Relaxed structures: Fe2Nb2O7

Films of Fe2Nb2O7 were cut with (010) or (110) faces. Each has the bulk's composition, and bare surfaces. Indices refer to the conventional cell of the ordered crystal (C2/m). The in-plane lattice was held at the bulk's, and all atoms relaxed.

Fe2Nb2O7 (C2/m), spin-polarized, relaxed in r2SCAN+rVV10:
{"group": "C2/m", "cell": {"a": 6.587, "b": 8.06, "c": 5.613, "beta": 102.92}, "sites": [["Fe", "4g", 0, 0.3406, 0], ["Nb", "4i", 0.2483, 0, 0.3859], ["O", "2c", 0, 0, 0.5], ["O", "4i", 0.0584, 0.5, 0.295], ["O", "8j", 0.2149, 0.1896, 0.202]]}

The (010) surface of Fe2Nb2O7 (C2/m), 8.1 Å film, spin-polarized, relaxed in r2SCAN+rVV10:
22
Lattice="5.6126 -0.0213 0 -1.4461 6.4234 0 0 0 20.1125" pbc="T T F"
O 4.443 1.489 6.551
O -0.276 4.913 6.551
Fe 0 0 6.932
O 2.083 3.201 7.558
Nb 3.178 1.648 7.88
Nb 0.988 4.754 7.88
O 1.62 0.485 8.055
O 2.546 5.917 8.055
Fe 0 0 9.375
O 4.051 1.909 9.451
O 0.115 4.493 9.451
O 0.838 1.281 10.662
Fe -0.723 3.212 10.737
O 3.328 5.121 10.662
O 3.269 2.706 12.057
O 0.897 3.696 12.057
Nb 1.711 1.542 12.233
Nb 2.455 4.86 12.233
O 2.806 -0.011 12.555
Fe -0.723 3.212 13.181
O 0.447 1.702 13.561
O 3.72 4.7 13.561

The (110) surface of Fe2Nb2O7 (C2/m), 10.0 Å film, spin-polarized, relaxed in r2SCAN:
22
Lattice="5.6188 -0.0183 0 -0.7285 5.1865 0 0 0 22.4202" pbc="T T F"
O 1.353 0.655 6.596
O 3.64 3.026 6.86
Fe -0.489 4.299 7.166
Nb 2.224 2.001 7.526
O 0.937 3.158 8.189
O 2.961 1.041 8.97
O 4.798 5.038 9.049
Fe 0.454 3.868 10.118
Nb 4.305 0.548 10.258
O 4.94 2.281 10.652
O 2.377 4.07 10.69
O 4.637 4.719 11.731
O 2.802 1.322 11.768
Nb 3.437 3.055 12.162
Fe 0.941 4.94 12.303
O 4.781 2.562 13.45
O 2.215 3.752 13.371
O 1.186 0.463 14.231
Nb -0.101 1.62 14.894
Fe 1.883 4.509 15.254
O 4.101 0.577 15.56
O 0.771 2.966 15.824

The (110) surface of Fe2Nb2O7 (C2/m), 10.0 Å film, spin-polarized, relaxed in PBEsol:
22
Lattice="5.5869 0 0 -0.7076 5.1549 0 0 0 22.4202" pbc="T T F"
O 1.383 0.616 6.639
O 3.693 3.045 6.886
Fe -0.424 4.264 7.235
Nb 2.269 1.995 7.529
O 0.967 3.138 8.188
O 2.999 1.079 8.973
O 4.792 5.022 9.033
Fe 0.45 3.859 10.105
Nb 4.311 0.556 10.3
O 4.932 2.3 10.677
O 2.367 4.065 10.658
O 2.778 1.308 11.743
O 4.636 4.698 11.762
Nb 3.399 3.052 12.12
Fe 0.965 4.904 12.315
O 4.711 2.528 13.447
O 2.21 3.741 13.388
O 1.156 0.47 14.232
Nb -0.146 1.613 14.891
Fe 1.839 4.498 15.185
O 4.016 0.563 15.534
O 0.74 2.992 15.781

The (110) surface of Fe2Nb2O7 (C2/m), 10.0 Å film, spin-polarized, relaxed in r2SCAN+rVV10:
22
Lattice="5.6126 -0.0131 0 -0.723 5.1546 0 0 0 22.4202" pbc="T T F"
O 1.349 0.644 6.597
O 3.639 3.006 6.883
Fe -0.488 4.268 7.173
Nb 2.219 1.981 7.54
O 0.932 3.137 8.205
O 2.936 1.014 8.985
O 4.804 5.024 9.047
Fe 0.462 3.853 10.115
Nb 4.304 0.549 10.261
O 4.929 2.286 10.646
O 2.385 4.032 10.683
O 4.629 4.711 11.737
O 2.808 1.302 11.774
Nb 3.433 3.04 12.159
Fe 0.939 4.903 12.305
O 4.801 2.574 13.435
O 2.209 3.718 13.373
O 1.192 0.464 14.215
Nb -0.094 1.62 14.88
Fe 1.889 4.488 15.247
O 4.098 0.582 15.537
O 0.775 2.958 15.823
